Crystal record: Au9In2Sn (P-3m1)

This crystal was built from Ag9In2Sn (P-3m1; itself made from Ag3In by substitution) by replacing Ag by Au.

We optimised the atoms and lattice with plane-wave r2SCAN in VASP, keeping the symmetry. We then ran all-electron LDA (VWN) (FLEUR) on the result. For comparison we relaxed it with PBEsol (GPAW) and the machine-learned potential PET-OMat-S.

Computing times, on virtual CPUs of a shared server
Method | k-points | One run
r2SCAN (VASP) | 6×6×4 | not given
r2SCAN (GPAW) | 6×6×4 | 3.7 min on 8 CPUs
PBEsol (GPAW) | 6×6×4 | 2.8 min on 4 CPUs
LDA (VWN) (FLEUR) | 6×6×4 | not given
SCAN (VASP) | 6×6×4 | not given
PET-OMat-S | n/a | under 1 s on 1 CPU
One run is the wall time to compute the 12-atom cell from scratch, at fixed geometry with those k-points, plus any analysis of its bands, orbitals and charges, which differs between methods.

A machine-learned potential finds that this structure, once disturbed, distorts and gains at least 25 meV per atom. The density of states is a broadened average over interpolated bands, and can be 20% or more from the value at the Fermi level itself.

The crystal is trigonal (P-3m1). Its primitive cell in extended XYZ format, in Å:
12
Lattice="5.9735 0 0 -2.9868 5.1732 0 0 0 7.2376" pbc="T T T"
Au 1.493 2.587 3.619
Au 2.987 3.435 1.183
Au 1.506 0.869 1.183
Au 4.468 0.869 1.183
Au 0 1.739 6.055
Au 1.481 4.304 6.055
Au -1.481 4.304 6.055
Au 2.987 0 3.619
Au -1.493 2.587 3.619
In 0 3.449 1.229
In 2.987 1.724 6.009
Sn 0 0 3.619

Property | r2SCAN | PBEsol | PET-OMat-S | LDA (VWN)
Formation energy (eV/atom) | −0.067 | −0.106 | −0.080 | n/a
Volume per atom (Å³) | 18.64 | 18.25 | 19.23 | n/a
Density of states within 0.4 eV of E_F (states/eV per atom) | 0.30 | 0.32 | n/a | 0.34

It has no band gap in r2SCAN.

At 0 K, PET-OMat-S finds almost no stiffness against one strain.